Relaxed structures: SrAu3Si2

Films of SrAu3Si2 with (100) faces were cut to different thicknesses. Each has the bulk's composition, and bare surfaces. Indices refer to the conventional cell of the ordered crystal (C2/m). The in-plane lattice was held at the bulk's, and all atoms relaxed.

SrAu3Si2 (C2/m), relaxed in PBEsol:
{"group": "C2/m", "cell": {"a": 15.943, "b": 4.267, "c": 7.545, "beta": 113.9}, "sites": [["Au", "4i", 0.0328, 0, 0.3468], ["Au", "4i", 0.1129, 0.5, 0.7176], ["Au", "4i", 0.1812, 0.5, 0.4071], ["Si", "4i", 0.0146, 0.5, 0.1671], ["Si", "4i", 0.1798, 0, 0.6554], ["Sr", "4i", 0.1565, 0, 0.0756]]}

The (100) surface of SrAu3Si2 (C2/m), 7.3 Å film, relaxed in r2SCAN:
12
Lattice="4.3155 0 0 0 7.6228 0 0 0 18.2813" pbc="T T F"
Sr 2.158 3.264 6.73
Au 0 5.667 6.95
Si 2.158 7.074 6.892
Au 0 0.86 6.952
Au 2.158 0.849 9.14
Si 0 2.083 9.142
Si 0 4.446 9.14
Au 2.158 5.68 9.141
Au 0 0.862 11.332
Au 0 5.669 11.329
Si 2.158 7.077 11.39
Sr 2.158 3.265 11.552

The (100) surface of SrAu3Si2 (C2/m), 7.3 Å film, relaxed in PBEsol:
12
Lattice="4.2674 0 0 0 7.5454 0 0 0 18.2813" pbc="T T F"
Sr 2.134 3.231 6.744
Si 2.134 7.002 6.894
Au 0 0.856 6.952
Au 0 5.605 6.95
Au 2.134 0.837 9.14
Si 0 2.06 9.141
Si 0 4.403 9.14
Au 2.134 5.626 9.141
Au 0 0.858 11.331
Au 0 5.607 11.329
Si 2.134 7.005 11.387
Sr 2.134 3.232 11.537

The (100) surface of SrAu3Si2 (C2/m), 14.6 Å film, relaxed in r2SCAN:
24
Lattice="4.3155 0 0 0 7.6228 0 0 0 25.5706" pbc="T T F"
Au 0 5.413 6.302
Si 2.158 6.546 6.637
Sr 2.158 2.921 6.752
Au 0 0.48 7.361
Si 0 4.576 8.739
Au 2.158 5.78 9.006
Si 0 2.194 9.161
Au 2.158 1.039 9.683
Au 0 6.174 10.87
Sr 2.158 3.721 11.453
Au 0 1.511 11.729
Si 2.158 7.1 11.7
Au 2.158 0.659 13.841
Si 0 2.693 13.87
Sr 0 6.072 14.118
Au 2.158 3.619 14.7
Au 0 1.132 15.888
Si 2.158 7.599 16.409
Au 0 4.014 16.565
Si 2.158 5.217 16.832
Au 2.158 1.69 18.209
Sr 0 6.872 18.818
Si 0 3.247 18.933
Au 2.158 4.381 19.268

The (100) surface of SrAu3Si2 (C2/m), 14.6 Å film, relaxed in PBEsol:
24
Lattice="4.2674 0 0 0 7.5454 0 0 0 25.5706" pbc="T T F"
Au 0 5.328 6.339
Si 2.134 6.515 6.699
Sr 2.134 2.882 6.811
Au 0 0.429 7.44
Si 0 4.517 8.764
Au 2.134 5.708 9.045
Si 0 2.16 9.222
Au 2.134 0.966 9.637
Au 0 6.101 10.879
Sr 2.134 3.652 11.459
Au 0 1.4 11.727
Si 2.134 7.035 11.734
Au 2.134 0.748 13.844
Si 0 2.659 13.836
Sr 0 6.041 14.112
Au 2.134 3.593 14.692
Au 0 1.182 15.934
Si 2.134 7.534 16.349
Au 0 3.985 16.526
Si 2.134 5.177 16.806
Au 2.134 1.719 18.131
Sr 0 6.812 18.759
Si 0 3.179 18.871
Au 2.134 4.365 19.232

The (100) surface of SrAu3Si2 (C2/m), 21.9 Å film, relaxed in r2SCAN:
36
Lattice="4.3155 0 0 0 7.6228 0 0 0 32.8598" pbc="T T F"
Au 0 5.452 6.303
Si 2.158 6.582 6.648
Sr 2.158 2.967 6.718
Au 0 0.524 7.317
Si 0 4.606 8.729
Au 2.158 5.802 9.013
Si 0 2.227 9.115
Au 2.158 1.081 9.65
Au 0 6.152 10.878
Sr 2.158 3.737 11.473
Au 0 1.501 11.659
Si 2.158 7.094 11.657
Au 2.158 0.764 13.714
Si 0 2.724 13.795
Sr 0 6.079 14.17
Au 2.158 3.624 14.768
Au 0 1.3 15.873
Si 2.158 0.092 16.217
Si 2.158 5.342 16.643
Au 0 4.135 16.987
Au 2.158 1.81 18.092
Sr 0 6.978 18.689
Si 0 2.711 19.065
Au 2.158 4.671 19.146
Au 0 3.934 21.201
Si 2.158 5.964 21.203
Sr 2.158 1.697 21.387
Au 0 6.905 21.982
Au 2.158 4.353 23.209
Si 0 3.207 23.745
Au 2.158 7.256 23.847
Si 0 0.829 24.131
Au 0 4.911 25.542
Sr 2.158 2.468 26.142
Si 2.158 6.476 26.212
Au 0 7.606 26.557

The (100) surface of SrAu3Si2 (C2/m), 21.9 Å film, relaxed in PBEsol:
36
Lattice="4.2674 0 0 0 7.5454 0 0 0 32.8598" pbc="T T F"
Au 0 5.376 6.369
Si 2.134 6.568 6.745
Sr 2.134 2.936 6.808
Au 0 0.486 7.424
Si 0 4.553 8.784
Au 2.134 5.735 9.082
Si 0 2.2 9.209
Au 2.134 1.005 9.627
Au 0 6.067 10.925
Sr 2.134 3.666 11.511
Au 0 1.392 11.684
Si 2.134 7.029 11.718
Au 2.134 0.821 13.749
Si 0 2.702 13.786
Sr 0 6.024 14.189
Au 2.134 3.567 14.821
Au 0 1.324 15.916
Si 2.134 0.091 16.206
Si 2.134 5.289 16.654
Au 0 4.056 16.944
Au 2.134 1.813 18.039
Sr 0 6.901 18.671
Si 0 2.678 19.074
Au 2.134 4.559 19.111
Si 2.134 5.896 21.142
Au 0 3.987 21.176
Sr 2.134 1.713 21.349
Au 0 6.858 21.935
Au 2.134 4.374 23.233
Si 0 3.18 23.651
Au 2.134 7.19 23.778
Si 0 0.827 24.076
Au 0 4.894 25.435
Sr 2.134 2.444 26.052
Si 2.134 6.357 26.114
Au 0 0.004 26.491
